Relaxed structures: HfPt6Ag

One point defect at a time was put into HfPt6Ag: Hf vacancy; Ag-on-Hf antisite; Ag-on-Pt antisite (next to 2 Ag, 2 Hf and 8 Pt). The perfect cell has 32 atoms. Its lattice was held, and the atoms relaxed.

HfPt6Ag (P4/mmm), relaxed in r2SCAN:
{"group": "P4/mmm", "cell": {"a": 3.987, "c": 7.981}, "sites": [["Ag", "1b", 0, 0, 0.5], ["Hf", "1a", 0, 0, 0], ["Pt", "1c", 0.5, 0.5, 0], ["Pt", "1d", 0.5, 0.5, 0.5], ["Pt", "4i", 0, 0.5, 0.2465]]}

HfPt6Ag (P4/mmm), relaxed in PBEsol:
{"group": "P4/mmm", "cell": {"a": 3.96, "c": 7.939}, "sites": [["Ag", "1b", 0, 0, 0.5], ["Hf", "1a", 0, 0, 0], ["Pt", "1c", 0.5, 0.5, 0], ["Pt", "1d", 0.5, 0.5, 0.5], ["Pt", "4i", 0, 0.5, 0.2473]]}

A neutral Hf vacancy in HfPt6Ag (P4/mmm), 32-atom cell, relaxed in r2SCAN:
{"group": "I4/mmm", "cell": {"a": 7.975, "c": 15.962}, "sites": [["Ag", "4d", 0, 0.5, 0.25], ["Ag", "4e", 0, 0, 0.25], ["Hf", "2b", 0, 0, 0.5], ["Hf", "4c", 0, 0.5, 0], ["Pt", "8f", 0.25, 0.25, 0.25], ["Pt", "8h", 0.2459, 0.2459, 0], ["Pt", "16n", 0, 0.2443, 0.1212], ["Pt", "16n", 0, 0.2508, 0.377]]}

A neutral Hf vacancy in HfPt6Ag (P4/mmm), 32-atom cell, relaxed in PBEsol:
{"group": "I4/mmm", "cell": {"a": 7.919, "c": 15.878}, "sites": [["Ag", "4d", 0, 0.5, 0.25], ["Ag", "4e", 0, 0, 0.25], ["Hf", "2b", 0, 0, 0.5], ["Hf", "4c", 0, 0.5, 0], ["Pt", "8f", 0.25, 0.25, 0.25], ["Pt", "8h", 0.2459, 0.2459, 0], ["Pt", "16n", 0, 0.2444, 0.1217], ["Pt", "16n", 0, 0.2509, 0.3766]]}

A neutral Ag-on-Hf antisite in HfPt6Ag (P4/mmm), 32-atom cell, relaxed in r2SCAN:
{"group": "I4/mmm", "cell": {"a": 7.975, "c": 15.962}, "sites": [["Ag", "2a", 0, 0, 0], ["Ag", "4d", 0, 0.5, 0.25], ["Ag", "4e", 0, 0, 0.2492], ["Hf", "2b", 0, 0, 0.5], ["Hf", "4c", 0, 0.5, 0], ["Pt", "8f", 0.25, 0.25, 0.25], ["Pt", "8h", 0.2486, 0.2486, 0.5], ["Pt", "16n", 0, 0.2495, 0.3763], ["Pt", "16n", 0, 0.2507, 0.1238]]}

A neutral Ag-on-Hf antisite in HfPt6Ag (P4/mmm), 32-atom cell, relaxed in PBEsol:
{"group": "I4/mmm", "cell": {"a": 7.919, "c": 15.878}, "sites": [["Ag", "2a", 0, 0, 0], ["Ag", "4d", 0, 0.5, 0.25], ["Ag", "4e", 0, 0, 0.2494], ["Hf", "2b", 0, 0, 0.5], ["Hf", "4c", 0, 0.5, 0], ["Pt", "8f", 0.25, 0.25, 0.25], ["Pt", "8h", 0.2488, 0.2488, 0.5], ["Pt", "16n", 0, 0.2496, 0.376], ["Pt", "16n", 0, 0.2502, 0.1241]]}

A neutral Ag-on-Pt antisite (next to 2 Ag, 2 Hf and 8 Pt) in HfPt6Ag (P4/mmm), 32-atom cell, relaxed in r2SCAN:
32
Lattice="0 7.9745 0 -7.9745 0 0 3.9873 3.9873 7.9812" pbc="T T T"
Pt -5.999 1.994 0.002
Pt -1.975 1.994 0.002
Pt -5.97 5.981 0.002
Pt -2.005 5.981 0.002
Pt -3.987 1.994 1.962
Pt -5.981 3.987 1.961
Pt -1.994 3.987 1.961
Pt -3.987 5.981 1.952
Pt 0 5.981 1.965
Pt -5.981 7.975 1.961
Pt -1.994 7.975 1.961
Ag 0 1.994 2.063
Ag -3.987 4 3.99
Ag 0 3.982 3.988
Pt -5.976 5.981 3.972
Pt -1.999 5.981 3.972
Ag -3.987 7.962 3.99
Ag 0 7.98 3.988
Pt -5.935 9.968 4.01
Pt -2.039 9.968 4.01
Pt -1.988 3.995 6.016
Pt 1.988 3.995 6.016
Pt -3.987 5.981 6.02
Pt 0 5.981 5.989
Pt -1.988 7.967 6.016
Pt 1.988 7.967 6.016
Pt -3.987 9.968 6.041
Pt 0 9.968 6.004
Hf 0 3.998 7.978
Hf -3.987 8.004 7.957
Hf 0 7.963 7.978
Hf -3.987 11.933 7.957

A neutral Ag-on-Pt antisite (next to 2 Ag, 2 Hf and 8 Pt) in HfPt6Ag (P4/mmm), 32-atom cell, relaxed in PBEsol:
32
Lattice="0 7.9191 0 -7.9191 0 0 3.9596 3.9596 7.9388" pbc="T T T"
Pt -5.951 1.98 0.001
Pt -1.968 1.98 0.001
Pt -5.931 5.939 0.001
Pt -1.988 5.939 0.001
Pt -3.96 1.98 1.959
Ag 0 1.98 2.042
Pt -5.936 3.96 1.958
Pt -1.983 3.96 1.958
Pt -3.96 5.939 1.95
Pt 0 5.939 1.961
Pt -5.936 7.918 1.958
Pt -1.983 7.918 1.958
Ag -3.96 3.971 3.97
Ag 0 3.953 3.966
Pt -5.936 5.939 3.955
Pt -1.983 5.939 3.955
Ag -3.96 7.907 3.97
Ag 0 7.926 3.966
Pt -5.898 9.899 3.986
Pt -2.021 9.899 3.986
Pt -1.976 3.966 5.977
Pt 1.976 3.966 5.977
Pt -3.96 5.939 5.983
Pt 0 5.939 5.953
Pt -1.976 7.913 5.977
Pt 1.976 7.913 5.977
Pt -3.96 9.899 6
Pt 0 9.899 5.966
Hf 0 3.968 7.935
Hf -3.96 7.944 7.919
Hf 0 7.91 7.935
Hf -3.96 11.854 7.919
